Relaxed structures: MgSiO3

In MgSiO3, one Mg atom in 14 was replaced by Rh, Re or Ir. All runs used one cell of 70 atoms, in which the atoms and the lattice relaxed.

Rh substituting for Mg in MgSiO3 (R-3), 1 in 14, spin-polarized, relaxed in r2SCAN:
{"group": "R3", "cell": {"a": 12.524, "c": 13.657}, "sites": [["Mg", "3a", 0, 0, 0.8596], ["Mg", "9b", 0.0467, 0.8098, 0.5271], ["Mg", "9b", 0.0478, 0.8094, 0.8059], ["Mg", "9b", 0.1411, 0.4272, 0.1407], ["Mg", "9b", 0.145, 0.4314, 0.8575], ["O", "9b", 0.0076, 0.3232, 0.5923], ["O", "9b", 0.0186, 0.6759, 0.0727], ["O", "9b", 0.0284, 0.134, 0.5934], ["O", "9b", 0.0377, 0.4859, 0.0744], ["O", "9b", 0.0378, 0.4575, 0.4053], ["O", "9b", 0.0538, 0.1343, 0.2672], ["O", "9b", 0.058, 0.1627, 0.9247], ["O", "9b", 0.0664, 0.4849, 0.7386], ["O", "9b", 0.1254, 0.7523, 0.9265], ["O", "9b", 0.1327, 0.0768, 0.7397], ["O", "9b", 0.1348, 0.106, 0.4107], ["O", "9b", 0.1507, 0.7518, 0.591], ["O", "9b", 0.1525, 0.7808, 0.2605], ["O", "9b", 0.1647, 0.1061, 0.0691], ["Rh", "3a", 0, 0, 0.1495], ["Si", "3a", 0, 0, 0.3489], ["Si", "3a", 0, 0, 0.658], ["Si", "9b", 0.0478, 0.8083, 0.3268], ["Si", "9b", 0.0488, 0.8099, 0.0066], ["Si", "9b", 0.1422, 0.4278, 0.6557], ["Si", "9b", 0.1432, 0.4287, 0.3419]]}

Rh substituting for Mg in MgSiO3 (R-3), 1 in 14, spin-polarized, relaxed in PBEsol:
{"group": "R3", "cell": {"a": 12.559, "c": 13.679}, "sites": [["Mg", "3a", 0, 0, 0.1397], ["Mg", "9b", 0.0469, 0.2347, 0.8089], ["Mg", "9b", 0.0472, 0.2394, 0.5266], ["Mg", "9b", 0.1429, 0.7146, 0.8613], ["Mg", "9b", 0.143, 0.7134, 0.139], ["O", "9b", 0.0092, 0.6571, 0.2603], ["O", "9b", 0.0178, 0.3437, 0.0747], ["O", "9b", 0.0284, 0.8936, 0.5892], ["O", "9b", 0.0382, 0.5523, 0.0731], ["O", "9b", 0.0395, 0.5811, 0.4071], ["O", "9b", 0.0562, 0.9236, 0.2601], ["O", "9b", 0.0583, 0.8948, 0.9305], ["O", "9b", 0.066, 0.5817, 0.7422], ["O", "9b", 0.1238, 0.3706, 0.9279], ["O", "9b", 0.1338, 0.0538, 0.7332], ["O", "9b", 0.134, 0.0282, 0.4068], ["O", "9b", 0.1514, 0.3997, 0.5947], ["O", "9b", 0.153, 0.371, 0.2588], ["O", "9b", 0.1631, 0.0583, 0.0757], ["Rh", "3a", 0, 0, 0.8499], ["Si", "3a", 0, 0, 0.3418], ["Si", "3a", 0, 0, 0.6514], ["Si", "9b", 0.0473, 0.2387, 0.0109], ["Si", "9b", 0.0478, 0.2381, 0.325], ["Si", "9b", 0.1414, 0.7142, 0.3398], ["Si", "9b", 0.1434, 0.7154, 0.6601]]}

Re substituting for Mg in MgSiO3 (R-3), 1 in 14, spin-polarized, relaxed in r2SCAN:
{"group": "R3", "cell": {"a": 12.517, "c": 13.688}, "sites": [["Mg", "3a", 0, 0, 0.8593], ["Mg", "9b", 0.0465, 0.8095, 0.5275], ["Mg", "9b", 0.0478, 0.8095, 0.8057], ["Mg", "9b", 0.1403, 0.4266, 0.141], ["Mg", "9b", 0.1458, 0.4324, 0.8574], ["O", "9b", 0.0073, 0.323, 0.5921], ["O", "9b", 0.0184, 0.6764, 0.0725], ["O", "9b", 0.0286, 0.1341, 0.5937], ["O", "9b", 0.037, 0.4574, 0.405], ["O", "9b", 0.0376, 0.4861, 0.0744], ["O", "9b", 0.0537, 0.1336, 0.2686], ["O", "9b", 0.0582, 0.1634, 0.9235], ["O", "9b", 0.0654, 0.4842, 0.7374], ["O", "9b", 0.1255, 0.7519, 0.9264], ["O", "9b", 0.1328, 0.0766, 0.7396], ["O", "9b", 0.1351, 0.1062, 0.4122], ["O", "9b", 0.1506, 0.7518, 0.591], ["O", "9b", 0.1524, 0.7811, 0.2606], ["O", "9b", 0.1606, 0.1036, 0.067], ["Re", "3a", 0, 0, 0.1528], ["Si", "3a", 0, 0, 0.3527], ["Si", "3a", 0, 0, 0.6582], ["Si", "9b", 0.0477, 0.8079, 0.3272], ["Si", "9b", 0.049, 0.8102, 0.0058], ["Si", "9b", 0.1421, 0.4281, 0.6552], ["Si", "9b", 0.143, 0.4287, 0.3418]]}

Re substituting for Mg in MgSiO3 (R-3), 1 in 14, spin-polarized, relaxed in PBEsol:
{"group": "R3", "cell": {"a": 12.552, "c": 13.707}, "sites": [["Mg", "3a", 0, 0, 0.14], ["Mg", "9b", 0.0467, 0.2338, 0.8091], ["Mg", "9b", 0.0469, 0.24, 0.5262], ["Mg", "9b", 0.1427, 0.7132, 0.1386], ["Mg", "9b", 0.143, 0.7146, 0.8615], ["O", "9b", 0.0085, 0.6566, 0.2604], ["O", "9b", 0.0178, 0.3439, 0.0748], ["O", "9b", 0.0286, 0.8935, 0.5876], ["O", "9b", 0.0378, 0.552, 0.0729], ["O", "9b", 0.0399, 0.5814, 0.4072], ["O", "9b", 0.0563, 0.8976, 0.9328], ["O", "9b", 0.0565, 0.9238, 0.2601], ["O", "9b", 0.0659, 0.5817, 0.742], ["O", "9b", 0.1237, 0.3697, 0.9281], ["O", "9b", 0.1329, 0.0536, 0.7319], ["O", "9b", 0.1341, 0.0284, 0.4065], ["O", "9b", 0.1507, 0.3988, 0.5959], ["O", "9b", 0.1531, 0.371, 0.2588], ["O", "9b", 0.1639, 0.0585, 0.077], ["Re", "3a", 0, 0, 0.8466], ["Si", "3a", 0, 0, 0.3416], ["Si", "3a", 0, 0, 0.6474], ["Si", "9b", 0.0469, 0.2383, 0.0114], ["Si", "9b", 0.0476, 0.2381, 0.325], ["Si", "9b", 0.141, 0.714, 0.3394], ["Si", "9b", 0.1439, 0.7157, 0.6608]]}

Ir substituting for Mg in MgSiO3 (R-3), 1 in 14, spin-polarized, relaxed in r2SCAN:
{"group": "R3", "cell": {"a": 12.523, "c": 13.699}, "sites": [["Ir", "3a", 0, 0, 0.151], ["Mg", "3a", 0, 0, 0.8594], ["Mg", "9b", 0.0463, 0.8098, 0.5275], ["Mg", "9b", 0.0479, 0.8094, 0.8055], ["Mg", "9b", 0.1404, 0.4267, 0.1409], ["Mg", "9b", 0.1458, 0.4325, 0.8572], ["O", "9b", 0.0073, 0.3231, 0.5921], ["O", "9b", 0.0185, 0.6762, 0.0724], ["O", "9b", 0.0284, 0.134, 0.5937], ["O", "9b", 0.0372, 0.4858, 0.0747], ["O", "9b", 0.0375, 0.4575, 0.4047], ["O", "9b", 0.0533, 0.1342, 0.2697], ["O", "9b", 0.0582, 0.1632, 0.9239], ["O", "9b", 0.0662, 0.4847, 0.7378], ["O", "9b", 0.1259, 0.752, 0.9265], ["O", "9b", 0.1327, 0.0767, 0.7395], ["O", "9b", 0.1351, 0.1063, 0.4122], ["O", "9b", 0.1504, 0.7517, 0.5904], ["O", "9b", 0.1523, 0.781, 0.2608], ["O", "9b", 0.1641, 0.106, 0.0673], ["Si", "3a", 0, 0, 0.3515], ["Si", "3a", 0, 0, 0.6582], ["Si", "9b", 0.0479, 0.8081, 0.3276], ["Si", "9b", 0.0492, 0.8099, 0.0056], ["Si", "9b", 0.142, 0.4276, 0.655], ["Si", "9b", 0.1433, 0.4288, 0.3418]]}

Ir substituting for Mg in MgSiO3 (R-3), 1 in 14, spin-polarized, relaxed in PBEsol:
{"group": "R3", "cell": {"a": 12.559, "c": 13.719}, "sites": [["Ir", "3a", 0, 0, 0.1513], ["Mg", "3a", 0, 0, 0.8601], ["Mg", "9b", 0.0464, 0.8097, 0.5281], ["Mg", "9b", 0.048, 0.8096, 0.805], ["Mg", "9b", 0.1404, 0.4268, 0.1403], ["Mg", "9b", 0.1461, 0.4329, 0.8574], ["O", "9b", 0.0071, 0.3228, 0.5918], ["O", "9b", 0.0187, 0.6765, 0.0727], ["O", "9b", 0.0281, 0.134, 0.5934], ["O", "9b", 0.037, 0.4571, 0.4049], ["O", "9b", 0.0373, 0.4862, 0.0749], ["O", "9b", 0.0532, 0.1336, 0.2692], ["O", "9b", 0.0584, 0.1636, 0.9235], ["O", "9b", 0.0663, 0.4846, 0.7378], ["O", "9b", 0.1255, 0.7519, 0.9263], ["O", "9b", 0.1325, 0.0764, 0.7398], ["O", "9b", 0.1351, 0.1066, 0.4123], ["O", "9b", 0.1507, 0.7515, 0.5906], ["O", "9b", 0.1525, 0.7813, 0.2606], ["O", "9b", 0.163, 0.1051, 0.0677], ["Si", "3a", 0, 0, 0.3512], ["Si", "3a", 0, 0, 0.6583], ["Si", "9b", 0.0476, 0.8078, 0.3277], ["Si", "9b", 0.0491, 0.8102, 0.0056], ["Si", "9b", 0.1419, 0.4278, 0.6551], ["Si", "9b", 0.1431, 0.4286, 0.3416]]}
